Crystal record: Ga6Al2PNAs6 (Amm2)

This crystal was built from Ga3AlPAs3 (Pmm2; itself made from GaAs by substitution) by replacing 50% of the P by N in an ordered pattern.

How was it computed?
r2SCAN: meta-GGA DFT (VASP), gave the structure
PBEsol: plane-wave DFT (VASP), relaxed for itself
PET-OMat-S: machine-learned potential, relaxed for itself

Computing times, on virtual CPUs of a shared Intel Xeon server
Method | k-points | One run
r2SCAN (VASP) | 5×5×4 | 3.9 min on 8 CPUs
PBEsol (VASP) | 5×5×4 | 3.4 min on 4 CPUs
MS0 (VASP) | 5×5×4 | 4.4 min on 8 CPUs
MS2 (VASP) | 5×5×4 | 3.8 min on 8 CPUs
HSE06 (VASP) | 6×6×4 | 70 min on 16 CPUs
PET-OMat-S | n/a | under 1 s on 1 CPU
One run is the wall time to compute the 16-atom cell from scratch, at fixed geometry with those k-points, plus any analysis of its bands, orbitals and charges, which differs between methods. HSE06 (VASP) takes its exact exchange from every second k-point along each axis.

The formation energy's elemental references include orthorhombic P. The density of states is a broadened average over interpolated bands, and can be 20% or more from the value at the Fermi level itself.

What does the calculation predict?
Formation energy (eV/atom): r2SCAN gives −0.487, PBEsol gives −0.353, PET-OMat-S gives −0.364
Volume per atom (Å³): r2SCAN gives 20.59, PBEsol gives 20.52, PET-OMat-S gives 21.32
Bulk modulus (GPa): PET-OMat-S gives 70
Density of states within 0.4 eV of E_F (states/eV per atom): r2SCAN gives 0.04, PBEsol gives 0.05

It has no band gap in r2SCAN, and the states at the Fermi level are mainly As p.

What is known of its stability?
At 0 K, PET-OMat-S finds no imaginary vibration in a supercell of 64 atoms. Its r2SCAN energy of mixing from Ga3AlPAs3 and Ga3AlNAs3 in the Pmm2 structure is −3 meV/atom.

Where are the atoms?
The crystal is orthorhombic (Amm2). Its primitive cell in extended XYZ format, in Å:
16
Lattice="-3.8742 0 -5.4497 3.8742 0 -5.4497 0 -7.8014 0" pbc="T T T"
Al 1.657 -3.901 -8.449
Al -1.657 -3.901 -8.449
N 0 -3.901 -9.516
P 0 -3.901 -4.03
Ga 0 -5.566 -10.782
Ga 0 -5.782 -5.404
Ga 0 -2.235 -10.782
Ga 0 -2.019 -5.404
Ga 1.958 0 -8.075
Ga -1.958 0 -8.075
As 1.927 -5.729 -6.83
As -1.927 -5.729 -6.83
As 1.927 -2.072 -6.83
As -1.927 -2.072 -6.83
As 0 0 -9.535
As 0 0 -4.075